Computed properties of Ag2In2SeSTe2 (P1)

Ag2In2SeSTe2 was derived from AgInSTe (Cc) by replacing 50% of the S by Se in an ordered pattern.

Method
Our DFT code relaxed the cell in HSE06, with our DFT code's soft PAW datasets, plane waves to 420 eV, Gaussian smearing of 0.02 eV. A copy was also relaxed with r2SCAN (our DFT code) and the machine-learned potential MACE-MPA-0+D3(BJ).

Computing times, on virtual CPUs of a shared AMD EPYC server
Method | k-points | One run
HSE06 (our DFT code) | 4×4×4 | 2.2 min on 2 CPUs
r2SCAN (our DFT code) | 4×4×4 | 2.2 min on 1 CPU
r2SCAN+rVV10 (VASP) | 4×4×4 | not given
mTASK (VASP) | 4×4×4 | not given
DSH (VASP) | 3×3×2 | not given
MACE-MPA-0+D3(BJ) | n/a | under 1 s on 1 CPU
One run is the wall time to compute the 8-atom cell from scratch, at fixed geometry with those k-points, plus any analysis of its bands, orbitals and charges, which differs between methods. One run of DSH (VASP) leaves out the run for its permittivity.

Spin-orbit coupling is left out of the properties listed below, though the crystal holds Te. The formation energy's elemental references include the S8 molecule.

Structure
data_Ag2In2SeSTe2
_symmetry_space_group_name_H-M 'P1'
_symmetry_Int_Tables_number 1
_cell_length_a 6.267
_cell_length_b 6.304
_cell_length_c 7.464
_cell_angle_alpha 114.32
_cell_angle_beta 113.77
_cell_angle_gamma 90.06
loop_
_atom_site_label
_atom_site_fract_x
_atom_site_fract_y
_atom_site_fract_z
Se1 0.7668 0.5286 0.2504
S1 0.5235 0.7537 0.7495
Ag1 0.852 0.1317 0.9879
Ag2 0.167 0.8719 0.5123
In1 0.6427 0.4203 0.5016
In2 0.4154 0.6501 0.9967
Te1 0.022 0.2737 0.7495
Te2 0.2673 0.0266 0.2478

Stability
At 0 K, HSE06 finds no imaginary vibration at the zone centre.

Properties
Band gap (eV): HSE06 gives 1.04, r2SCAN gives 0.55
Formation energy (eV/atom): HSE06 gives −0.471, r2SCAN gives −0.456, MACE-MPA-0+D3(BJ) gives −0.309
Volume per atom (Å³): HSE06 gives 30.12, r2SCAN gives 29.93, MACE-MPA-0+D3(BJ) gives 29.52
Bulk modulus (GPa): MACE-MPA-0+D3(BJ) gives 45

In HSE06 the gap is direct. All-electron LDA in the program FLEUR disagrees on the band gap, giving 0.00 eV. Local-orbital LDA in the program CP2K disagrees on the band gap, giving 0.00 eV.